Relaxed structures: CoNi7Si2Ge2

In CoNi7Si2Ge2, one Ni atom in 14 (next to 1 Co, 1 Ge, 7 Ni and 4 Si) was replaced by Al or Fe. All runs used one cell of 24 atoms, in which the atoms and the lattice relaxed.

CoNi7Si2Ge2 (Pm), relaxed in r2SCAN+rVV10:
{"group": "Pm", "cell": {"a": 5.025, "b": 3.697, "c": 7.087, "beta": 90.47}, "sites": [["Co", "1b", 0.0509, 0.5, 0.7878], ["Ge", "1a", 0.7988, 0, 0.8845], ["Ge", "1b", 0.2088, 0.5, 0.1122], ["Ni", "1a", 0.3401, 0, 0.9338], ["Ni", "1a", 0.4563, 0, 0.3013], ["Ni", "1a", 0.8291, 0, 0.5574], ["Ni", "1a", 0.9483, 0, 0.2146], ["Ni", "1b", 0.1653, 0.5, 0.4414], ["Ni", "1b", 0.5415, 0.5, 0.6994], ["Ni", "1b", 0.6699, 0.5, 0.0649], ["Si", "1a", 0.2795, 0, 0.6151], ["Si", "1b", 0.7116, 0.5, 0.3876]]}

CoNi7Si2Ge2 (Pm), relaxed in HSE06:
{"group": "Pm", "cell": {"a": 5.251, "b": 3.622, "c": 7.024, "beta": 90.04}, "sites": [["Co", "1b", 0.0535, 0.5, 0.8024], ["Ge", "1a", 0.7869, 0, 0.8785], ["Ge", "1b", 0.2224, 0.5, 0.1173], ["Ni", "1a", 0.3506, 0, 0.9341], ["Ni", "1a", 0.4595, 0, 0.3174], ["Ni", "1a", 0.84, 0, 0.5558], ["Ni", "1a", 0.9482, 0, 0.2004], ["Ni", "1b", 0.1536, 0.5, 0.442], ["Ni", "1b", 0.5362, 0.5, 0.6823], ["Ni", "1b", 0.6601, 0.5, 0.0654], ["Si", "1a", 0.2619, 0, 0.6226], ["Si", "1b", 0.7271, 0.5, 0.3819]]}

Al substituting for Ni (next to 1 Co, 1 Ge, 7 Ni and 4 Si) in CoNi7Si2Ge2 (Pm), 1 in 14, relaxed in r2SCAN:
24
Lattice="-5.0585 -3.7395 0.0302 5.0585 -3.7395 -0.0302 -0.0428 -3.7395 7.163" pbc="T T T"
Ni -1.635 -5.609 0.422
Ni -1.625 -1.87 0.462
Ge 1.058 -5.609 0.674
Ge 1.045 -1.87 0.837
Ni -0.25 -7.435 1.538
Ni -0.25 -3.784 1.538
Ni 2.26 -3.918 2.232
Ni -2.798 -3.561 2.262
Si -1.782 -5.609 2.739
Si 3.772 -5.609 2.711
Ni -4.113 -5.609 3.216
Al 0.684 -5.609 3.174
Ni -0.859 -7.416 3.957
Ni -0.859 -3.802 3.957
Si 1.407 -7.559 4.524
Si 1.407 -3.66 4.524
Ni 2.67 -5.609 4.794
Ni -2.321 -5.609 5.089
Co 0.188 -9.349 5.62
Co 0.253 -5.609 5.58
Ge -1.063 -7.474 6.303
Ge 3.995 -7.484 6.273
Ni 1.68 -7.433 6.749
Ni -3.378 -7.525 6.779

Al substituting for Ni (next to 1 Co, 1 Ge, 7 Ni and 4 Si) in CoNi7Si2Ge2 (Pm), 1 in 14, relaxed in PBEsol:
24
Lattice="-5.0092 -3.7434 0.0203 5.0092 -3.7434 -0.0203 -0.0284 -3.7434 7.1715" pbc="T T T"
Ni -1.62 -5.615 0.415
Ni -1.607 -1.872 0.469
Ge 1.028 -5.615 0.659
Ge 1.014 -1.872 0.835
Ni -0.251 -7.439 1.55
Ni -0.251 -3.791 1.55
Ni 2.239 -3.899 2.2
Ni -2.77 -3.588 2.221
Si -1.757 -5.615 2.74
Si 3.702 -5.615 2.741
Ni -4.076 -5.615 3.211
Al 0.713 -5.615 3.174
Ni -0.859 -7.427 3.961
Ni -0.859 -3.803 3.961
Si 1.426 -7.569 4.521
Si 1.426 -3.661 4.521
Ni 2.675 -5.615 4.887
Ni -2.279 -5.615 5.111
Co 0.199 -9.358 5.609
Co 0.265 -5.615 5.573
Ge -1.021 -7.477 6.32
Ge 3.988 -7.497 6.299
Ni -3.338 -7.535 6.776
Ni 1.671 -7.439 6.756

Al substituting for Ni (next to 1 Co, 1 Ge, 7 Ni and 4 Si) in CoNi7Si2Ge2 (Pm), 1 in 14, relaxed in r2SCAN+rVV10:
24
Lattice="-5.0257 -3.7346 0.0265 5.0257 -3.7346 -0.0265 -0.0374 -3.7346 7.1504" pbc="T T T"
Ni -1.627 -5.602 0.417
Ni -1.613 -1.867 0.462
Ge 1.044 -5.602 0.668
Ge 1.03 -1.867 0.837
Ni -0.252 -7.422 1.539
Ni -0.252 -3.782 1.539
Ni 2.246 -3.902 2.212
Ni -2.78 -3.567 2.239
Si -1.765 -5.602 2.734
Si 3.734 -5.602 2.715
Ni -4.089 -5.602 3.208
Al 0.696 -5.602 3.167
Ni -0.856 -7.408 3.951
Ni -0.856 -3.795 3.951
Si 1.413 -7.549 4.511
Si 1.413 -3.654 4.511
Ni 2.667 -5.602 4.822
Ni -2.298 -5.602 5.088
Co 0.191 -9.337 5.603
Co 0.257 -5.602 5.565
Ge -1.045 -7.463 6.296
Ge 3.981 -7.476 6.27
Ni 1.669 -7.423 6.737
Ni -3.357 -7.516 6.763

Al substituting for Ni (next to 1 Co, 1 Ge, 7 Ni and 4 Si) in CoNi7Si2Ge2 (Pm), 1 in 14, relaxed in HSE06:
24
Lattice="-5.1236 -3.7133 0.0426 5.1236 -3.7133 -0.0426 -0.0613 -3.7133 7.1146" pbc="T T T"
Ni -1.671 -5.57 0.439
Ni -1.649 -1.857 0.451
Ge 1.107 -5.57 0.676
Ge 1.054 -1.857 0.813
Ni -0.248 -7.381 1.495
Ni -0.248 -3.759 1.495
Ni 2.28 -3.93 2.267
Ni -2.844 -3.497 2.31
Si -1.835 -5.57 2.727
Si 3.848 -5.57 2.673
Ni -4.177 -5.57 3.186
Al 0.639 -5.57 3.162
Ni -0.849 -7.366 3.931
Ni -0.849 -3.774 3.931
Si 1.384 -7.519 4.513
Si 1.384 -3.621 4.513
Ni 2.653 -5.57 4.668
Ni -2.363 -5.57 5.019
Co 0.184 -9.283 5.627
Co 0.246 -5.57 5.569
Ge 4.022 -7.426 6.208
Ge -1.102 -7.427 6.25
Ni -3.412 -7.472 6.747
Ni 1.712 -7.381 6.705

Fe substituting for Ni (next to 1 Co, 1 Ge, 7 Ni and 4 Si) in CoNi7Si2Ge2 (Pm), 1 in 14, relaxed in r2SCAN:
24
Lattice="-5.0239 -3.6978 0.0352 5.0239 -3.6978 -0.0352 -0.0497 -3.6978 7.1326" pbc="T T T"
Ni -1.667 -5.547 0.493
Ni -1.636 -1.849 0.471
Ge 1.059 -5.547 0.81
Ge 1.037 -1.849 0.78
Ni -0.281 -7.403 1.559
Ni -0.281 -3.69 1.559
Ni -2.755 -3.755 2.145
Ni 2.269 -3.641 2.11
Si -1.393 -5.547 2.781
Si 3.433 -5.547 2.756
Fe 0.854 -5.547 3.144
Ni -4.3 -5.547 3.174
Ni -0.888 -7.407 3.996
Ni -0.888 -3.686 3.996
Si 1.387 -7.396 4.348
Si 1.387 -3.698 4.348
Ni -2.343 -5.547 4.971
Ni 2.704 -5.547 5.011
Co 0.223 -9.245 5.623
Co 0.216 -5.547 5.601
Ge -1.038 -7.402 6.329
Ge 3.986 -7.39 6.294
Ni 1.672 -7.404 6.629
Ni -3.352 -7.388 6.664

Fe substituting for Ni (next to 1 Co, 1 Ge, 7 Ni and 4 Si) in CoNi7Si2Ge2 (Pm), 1 in 14, relaxed in PBEsol:
24
Lattice="-4.9943 -3.6976 0.0373 4.9943 -3.6976 -0.0373 -0.0525 -3.6976 7.1303" pbc="T T T"
Ni -1.653 -5.546 0.493
Ni -1.629 -1.849 0.475
Ge 1.034 -5.546 0.8
Ge 1.019 -1.849 0.773
Ni -0.281 -7.404 1.57
Ni -0.281 -3.689 1.57
Ni -2.744 -3.754 2.125
Ni 2.25 -3.642 2.088
Si -1.403 -5.546 2.789
Si 3.401 -5.546 2.759
Fe 0.856 -5.546 3.136
Ni -4.267 -5.546 3.174
Ni -0.891 -7.407 3.997
Ni -0.891 -3.686 3.997
Si 1.39 -7.396 4.34
Si 1.39 -3.697 4.34
Ni -2.326 -5.546 4.995
Ni 2.689 -5.546 5.022
Co 0.22 -9.244 5.614
Co 0.212 -5.546 5.588
Ge -1.022 -7.4 6.334
Ge 3.972 -7.39 6.296
Ni 1.659 -7.402 6.625
Ni -3.335 -7.388 6.662

Fe substituting for Ni (next to 1 Co, 1 Ge, 7 Ni and 4 Si) in CoNi7Si2Ge2 (Pm), 1 in 14, relaxed in r2SCAN+rVV10:
24
Lattice="-4.9971 -3.6922 0.0354 4.9971 -3.6922 -0.0354 -0.0498 -3.6922 7.1163" pbc="T T T"
Ni -1.656 -5.538 0.491
Ni -1.627 -1.846 0.47
Ge 1.046 -5.538 0.803
Ge 1.025 -1.846 0.775
Ni -0.279 -7.392 1.561
Ni -0.279 -3.684 1.561
Ni -2.743 -3.746 2.13
Ni 2.254 -3.638 2.094
Si -1.399 -5.538 2.779
Si 3.411 -5.538 2.752
Fe 0.85 -5.538 3.135
Ni -4.27 -5.538 3.167
Ni -0.886 -7.396 3.989
Ni -0.886 -3.681 3.989
Si 1.388 -7.385 4.335
Si 1.388 -3.692 4.335
Ni -2.328 -5.538 4.974
Ni 2.692 -5.538 5.007
Co 0.222 -9.23 5.605
Co 0.214 -5.538 5.581
Ge -1.027 -7.39 6.318
Ge 3.97 -7.379 6.283
Ni -3.337 -7.377 6.649
Ni 1.661 -7.392 6.614

Fe substituting for Ni (next to 1 Co, 1 Ge, 7 Ni and 4 Si) in CoNi7Si2Ge2 (Pm), 1 in 14, relaxed in HSE06:
24
Lattice="-5.078 -3.6675 0.0287 5.078 -3.6675 -0.0287 -0.0413 -3.6675 7.0931" pbc="T T T"
Ni -1.695 -5.501 0.488
Ni -1.68 -1.834 0.462
Ge 1.088 -5.501 0.823
Ge 1.081 -1.834 0.787
Ni -0.277 -7.346 1.502
Ni -0.277 -3.657 1.502
Ni -2.778 -3.715 2.182
Ni 2.3 -3.619 2.153
Si -1.381 -5.501 2.748
Si 3.507 -5.501 2.733
Ni -4.359 -5.501 3.149
Fe 0.828 -5.501 3.14
Ni -0.868 -7.346 3.972
Ni -0.868 -3.657 3.972
Si 1.374 -7.329 4.34
Si 1.374 -3.673 4.34
Ni -2.377 -5.501 4.883
Ni 2.743 -5.501 4.943
Co 0.236 -9.169 5.629
Co 0.227 -5.501 5.618
Ge -1.058 -7.343 6.281
Ge 4.02 -7.327 6.252
Ni -3.367 -7.324 6.625
Ni 1.711 -7.346 6.596
